Relaxed structures: Ca2LaIn9

The Ca and La atoms of Ca2LaIn9 were arranged in different patterns on the sites that they share. All patterns used one cell of 24 atoms with 6 of these sites, and the atoms and the lattice relaxed.

Ca2LaIn9 (P4/mmm), relaxed in r2SCAN:
{"group": "P4/mmm", "cell": {"a": 4.72, "c": 14.065}, "sites": [["Ca", "2g", 0, 0, 0.3352], ["In", "1c", 0.5, 0.5, 0], ["In", "2e", 0, 0.5, 0.5], ["In", "2h", 0.5, 0.5, 0.3333], ["In", "4i", 0, 0.5, 0.172], ["La", "1a", 0, 0, 0]]}

Ca2LaIn9 (P4/mmm), relaxed in PBEsol:
{"group": "P4/mmm", "cell": {"a": 4.668, "c": 13.894}, "sites": [["Ca", "2g", 0, 0, 0.335], ["In", "1c", 0.5, 0.5, 0], ["In", "2e", 0, 0.5, 0.5], ["In", "2h", 0.5, 0.5, 0.3333], ["In", "4i", 0, 0.5, 0.1712], ["La", "1a", 0, 0, 0]]}

Ca2LaIn9 (I4/mmm), I4/mmm order with 67% unlike pairs, relaxed in PBEsol:
{"group": "I4/mmm", "cell": {"a": 6.613, "c": 27.765}, "sites": [["Ca", "2a", 0, 0, 0], ["Ca", "2b", 0, 0, 0.5], ["Ca", "4e", 0, 0, 0.1665], ["In", "4c", 0, 0.5, 0], ["In", "8f", 0.25, 0.25, 0.25], ["In", "8g", 0, 0.5, 0.1669], ["In", "16m", 0.2471, 0.2471, 0.082], ["La", "4e", 0, 0, 0.3344]]}

Ca2LaIn9 (I4/mmm), I4/mmm order with 56% unlike pairs, relaxed in r2SCAN:
{"group": "I4/mmm", "cell": {"a": 6.689, "c": 28.046}, "sites": [["Ca", "4e", 0, 0, 0.0837], ["Ca", "4e", 0, 0, 0.2514], ["In", "4d", 0, 0.5, 0.25], ["In", "8g", 0, 0.5, 0.0828], ["In", "8h", 0.2452, 0.2452, 0], ["In", "16m", 0.2454, 0.2454, 0.168], ["La", "4e", 0, 0, 0.4159]]}

Ca2LaIn9 (I4/mmm), I4/mmm order with 56% unlike pairs, relaxed in PBEsol:
{"group": "I4/mmm", "cell": {"a": 6.615, "c": 27.709}, "sites": [["Ca", "4e", 0, 0, 0.0838], ["Ca", "4e", 0, 0, 0.2511], ["In", "4d", 0, 0.5, 0.25], ["In", "8g", 0, 0.5, 0.0829], ["In", "8h", 0.2457, 0.2457, 0], ["In", "16m", 0.2461, 0.2461, 0.1678], ["La", "4e", 0, 0, 0.416]]}
